Relaxed structures: AlGaN2

Films of AlGaN2 with (100) faces were cut to different thicknesses. Each has the bulk's composition, and bare surfaces. Indices refer to the conventional cell of the ordered crystal (P-4m2). On the cubic axes of the simpler crystal in which Ga and Al aren't told apart, (100) is of the type {110}. The in-plane lattice was held at the bulk's, and all atoms relaxed.

AlGaN2 (P-4m2), relaxed in r2SCAN+D3(BJ):
{"group": "P-4m2", "cell": {"a": 3.129, "c": 8.823}, "sites": [["Al", "2g", 0, 0.5, 0.6211], ["Ga", "2g", 0, 0.5, 0.1291], ["N", "1b", 0.5, 0.5, 0], ["N", "1c", 0.5, 0.5, 0.5], ["N", "2e", 0, 0, 0.2592]]}

The (100) surface of AlGaN2 (P-4m2), 4.7 Å film, relaxed in r2SCAN:
12
Lattice="3.1379 0 0 0 8.8505 0 0 0 16.1418" pbc="T T F"
N 0 1.277 6.474
N 0 5.518 6.508
Al 1.569 2.108 6.661
Ga 1.569 6.459 6.667
Ga 0 0.111 8.071
N 1.569 3.381 8.071
Al 0 4.418 8.071
N 1.569 7.832 8.071
Al 1.569 2.108 9.481
Ga 1.569 6.459 9.475
N 0 5.518 9.633
N 0 1.277 9.668

The (100) surface of AlGaN2 (P-4m2), 4.7 Å film, relaxed in r2SCAN+D3(BJ):
12
Lattice="3.1285 0 0 0 8.823 0 0 0 16.1418" pbc="T T F"
N 0 1.269 6.47
N 0 5.497 6.505
Al 1.564 2.104 6.658
Ga 1.564 6.442 6.665
Ga 0 0.113 8.071
N 1.564 3.369 8.071
Al 0 4.406 8.071
N 1.564 7.808 8.071
Al 1.564 2.104 9.483
Ga 1.564 6.442 9.477
N 0 5.497 9.636
N 0 1.269 9.672

The (100) surface of AlGaN2 (P-4m2), 7.9 Å film, relaxed in r2SCAN:
20
Lattice="3.1379 0 0 0 8.8505 0 0 0 19.2836" pbc="T T F"
N 0 1.281 6.484
N 0 5.486 6.527
Al 1.569 2.102 6.702
Ga 1.569 6.418 6.7
Ga 0 0.078 7.999
N 1.569 7.798 8.036
N 1.569 3.359 8.087
Al 0 4.406 8.057
N 0 1.192 9.642
Al 1.569 2.254 9.642
N 0 5.489 9.642
Ga 1.569 6.649 9.642
N 1.569 3.359 11.196
Al 0 4.406 11.226
N 1.569 7.798 11.247
Ga 0 0.078 11.284
Al 1.569 2.102 12.582
Ga 1.569 6.418 12.584
N 0 1.281 12.8
N 0 5.486 12.757

The (100) surface of AlGaN2 (P-4m2), 7.9 Å film, relaxed in r2SCAN+D3(BJ):
20
Lattice="3.1285 0 0 0 8.823 0 0 0 19.2836" pbc="T T F"
N 0 1.275 6.482
N 0 5.463 6.525
Al 1.564 2.1 6.701
Ga 1.564 6.399 6.7
Ga 0 0.08 8.001
N 1.564 7.773 8.038
N 1.564 3.348 8.091
Al 0 4.393 8.061
N 0 1.188 9.642
Al 1.564 2.247 9.642
N 0 5.472 9.642
Ga 1.564 6.631 9.642
N 1.564 3.348 11.193
Al 0 4.393 11.223
N 1.564 7.773 11.245
Ga 0 0.08 11.283
Al 1.564 2.1 12.582
Ga 1.564 6.399 12.584
N 0 1.275 12.802
N 0 5.463 12.758

The (100) surface of AlGaN2 (P-4m2), 11.0 Å film, relaxed in r2SCAN:
28
Lattice="3.1379 0 0 0 8.8505 0 0 0 22.4253" pbc="T T F"
N 0 1.28 6.485
N 0 5.471 6.533
Al 1.569 2.099 6.71
Ga 1.569 6.405 6.701
Ga 0 0.068 7.988
N 1.569 7.788 8.032
N 1.569 3.35 8.099
Al 0 4.393 8.062
N 0 1.194 9.635
N 0 5.479 9.645
Ga 1.569 6.633 9.647
Al 1.569 2.254 9.664
Ga 0 0.06 11.213
N 1.569 3.343 11.213
Al 0 4.42 11.213
N 1.569 7.769 11.213
N 0 1.194 12.79
Al 1.569 2.254 12.761
N 0 5.479 12.781
Ga 1.569 6.633 12.779
N 1.569 3.35 14.327
Ga 0 0.068 14.437
Al 0 4.393 14.363
N 1.569 7.788 14.393
Al 1.569 2.099 15.716
Ga 1.569 6.405 15.724
N 0 1.28 15.94
N 0 5.471 15.893

The (100) surface of AlGaN2 (P-4m2), 11.0 Å film, relaxed in r2SCAN+D3(BJ):
28
Lattice="3.1285 0 0 0 8.823 0 0 0 22.4253" pbc="T T F"
N 0 1.273 6.487
N 0 5.449 6.535
Al 1.564 2.096 6.713
Ga 1.564 6.386 6.706
Ga 0 0.069 7.995
N 1.564 7.763 8.038
N 1.564 3.338 8.106
Al 0 4.38 8.069
N 0 1.19 9.638
N 0 5.462 9.648
Ga 1.564 6.613 9.65
Al 1.564 2.248 9.667
Ga 0 0.06 11.213
N 1.564 3.333 11.213
Al 0 4.407 11.213
N 1.564 7.745 11.213
N 0 1.19 12.787
Al 1.564 2.248 12.758
N 0 5.462 12.777
Ga 1.564 6.613 12.776
N 1.564 3.338 14.319
Ga 0 0.069 14.431
Al 0 4.38 14.356
N 1.564 7.763 14.387
Al 1.564 2.096 15.712
Ga 1.564 6.386 15.72
N 0 1.273 15.938
N 0 5.449 15.89

The (100) surface of AlGaN2 (P-4m2), 14.1 Å film, relaxed in r2SCAN:
36
Lattice="3.1379 0 0 0 8.8505 0 0 0 25.5671" pbc="T T F"
N 0 1.278 6.487
N 0 5.465 6.536
Al 1.569 2.097 6.713
Ga 1.569 6.399 6.702
Ga 0 0.063 7.988
N 1.569 7.783 8.031
N 1.569 3.345 8.104
Al 0 4.388 8.066
N 0 1.19 9.635
N 0 5.473 9.649
Ga 1.569 6.628 9.647
Al 1.569 2.25 9.669
Ga 0 0.053 11.206
N 1.569 3.337 11.22
Al 0 4.412 11.215
N 1.569 7.763 11.212
N 0 1.2 12.784
Al 1.569 2.26 12.784
N 0 5.47 12.784
Ga 1.569 6.62 12.784
N 1.569 3.337 14.347
Ga 0 0.053 14.361
Al 0 4.412 14.352
N 1.569 7.763 14.355
N 0 1.19 15.932
Al 1.569 2.25 15.898
N 0 5.473 15.918
Ga 1.569 6.628 15.92
N 1.569 3.345 17.463
Al 0 4.388 17.501
N 1.569 7.783 17.536
Ga 0 0.063 17.58
Al 1.569 2.097 18.854
Ga 1.569 6.399 18.865
N 0 5.465 19.031
N 0 1.278 19.08

The (100) surface of AlGaN2 (P-4m2), 14.1 Å film, relaxed in r2SCAN+D3(BJ):
36
Lattice="3.1285 0 0 0 8.823 0 0 0 25.5671" pbc="T T F"
N 0 1.271 6.493
N 0 5.443 6.543
Al 1.564 2.094 6.721
Ga 1.564 6.38 6.711
Ga 0 0.065 7.998
N 1.564 7.758 8.042
N 1.564 3.334 8.115
Al 0 4.374 8.077
N 0 1.186 9.643
Al 1.564 2.243 9.677
N 0 5.456 9.656
Ga 1.564 6.608 9.655
Ga 0 0.054 11.21
N 1.564 3.326 11.224
Al 0 4.398 11.218
N 1.564 7.739 11.216
N 0 1.197 12.784
Al 1.564 2.254 12.784
N 0 5.453 12.784
Ga 1.564 6.599 12.784
N 1.564 3.326 14.343
Al 0 4.398 14.349
Ga 0 0.054 14.357
N 1.564 7.739 14.351
N 0 1.186 15.925
Al 1.564 2.243 15.89
N 0 5.456 15.911
Ga 1.564 6.608 15.912
N 1.564 3.334 17.452
Al 0 4.374 17.49
N 1.564 7.758 17.525
Ga 0 0.065 17.569
Al 1.564 2.094 18.846
Ga 1.564 6.38 18.856
N 0 5.443 19.024
N 0 1.271 19.074
